Tetragonal BaSr3In4N4 from first principles

BaSr3In4N4 was derived from SrInN (P4/nmm) by replacing 25% of the Sr by Ba in an ordered pattern.

Structure relaxed by r2SCAN in a DFT program. Relaxed separately: the hybrid HSE06 and PBEsol.

Computing times, on virtual CPUs of a shared AMD EPYC server
Method | k-points | One run
r2SCAN | 6×6×6 | 94 s on 1 CPU
PBEsol | 6×6×6 | 53 s on 1 CPU
r2SCAN+SOC | 6×6×6 | 88 s on 2 CPUs
HSE06 | 6×6×6 | 60 s on 8 CPUs
One run is the wall time to compute the 12-atom cell from scratch, at fixed geometry with those k-points, plus any analysis of its bands, orbitals and charges, which differs between methods.

HSE06 tends to make a metal's bands too wide and its moments too large, so a GGA is often nearer to measurement. The density of states is a broadened average over interpolated bands, and can be 20% or more from the value at the Fermi level itself.

The crystal is tetragonal (I4mm). Its primitive cell in POSCAR format:
BaSr3In4N4
1.0
-3.9428 3.9428 0
-3.9428 -3.9428 0
3.9428 0 8.3581
N Ba Sr In
4 1 3 4
Direct
0.1702 0.1702 0.8403
0.6631 0.6631 0.8262
0.3339 0.8339 0.1677
0.8339 0.3339 0.1677
0.8207 0.8207 0.1414
0.3229 0.3229 0.1457
0.6774 0.1774 0.8548
0.1774 0.6774 0.8548
0.0455 0.0455 0.5911
0.5398 0.5398 0.5796
0.4577 0.9577 0.4153
0.9577 0.4577 0.4153

Property | r2SCAN | HSE06 | PBEsol
Formation energy (eV/atom) | −0.566 | −0.381 | −0.486
Volume per atom (Å³) | 21.66 | 21.62 | 21.00
Bulk modulus (GPa) | n/a | n/a | 62
Density of states within 0.4 eV of E_F (states/eV per atom) | 0.19 | 0.14 | 0.20
Shear modulus (GPa) | n/a | n/a | 34
Debye temperature from elasticity (K) | n/a | n/a | 286

It has no band gap in r2SCAN, and the states at the Fermi level are mainly N p and In p. It has none in HSE06 either.

At 0 K, r2SCAN finds no imaginary vibration at the zone centre. Its r2SCAN energy of mixing from SrInN and BaInN in the P4/nmm structure is +17 meV/atom.